GaInZr2N4 (Cmmm)

GaInZr2N4 was derived from ScInZr2N4 (Cmmm; itself made from ZrN by substitution) by replacing Sc by Ga.

How was it computed?
We optimised the atoms and lattice with plane-wave PBEsol in VASP, keeping the symmetry. For comparison we relaxed it with the machine-learned potential PET-OMat-S.

Computing times, on virtual CPUs of a shared server
Method | k-points | One run
PBEsol (VASP) | 7×7×12 | 2.9 min on 2 CPUs
r2SCAN (VASP) | 7×7×12 | 2.7 min on 12 CPUs
PET-OMat-S | n/a | under 1 s on 1 CPU
One run is the wall time to compute the 8-atom cell from scratch, at fixed geometry with those k-points, plus any analysis of its bands, orbitals and charges, which differs between methods.

The density of states is a broadened average over interpolated bands, and can be 20% or more from the value at the Fermi level itself.

Where are the atoms?
The crystal is orthorhombic, Cmmm (No. 65), with a = 6.411 Å, b = 9.206 Å, c = 3.203 Å. Its sites are N 4g (0.236, 0, 0), 4j (0, 0.240, 1/2); Ga 2d (0, 0, 1/2); Zr 4e (1/4, 1/4, 0); In 2c (0, 1/2, 1/2).

What does the calculation predict?
Formation energy (eV/atom): PBEsol gives −0.826, PET-OMat-S gives −0.693
Volume per atom (Å³): PBEsol gives 11.81, PET-OMat-S gives 12.24
Bulk modulus (GPa): PET-OMat-S gives 178
Density of states at E_F (states/eV per atom): PBEsol gives 0.25

It has no band gap in PBEsol.

What is known of its stability?
At 0 K, PET-OMat-S finds it unstable, with imaginary vibration in a supercell of 16 atoms (down to 63i cm⁻¹).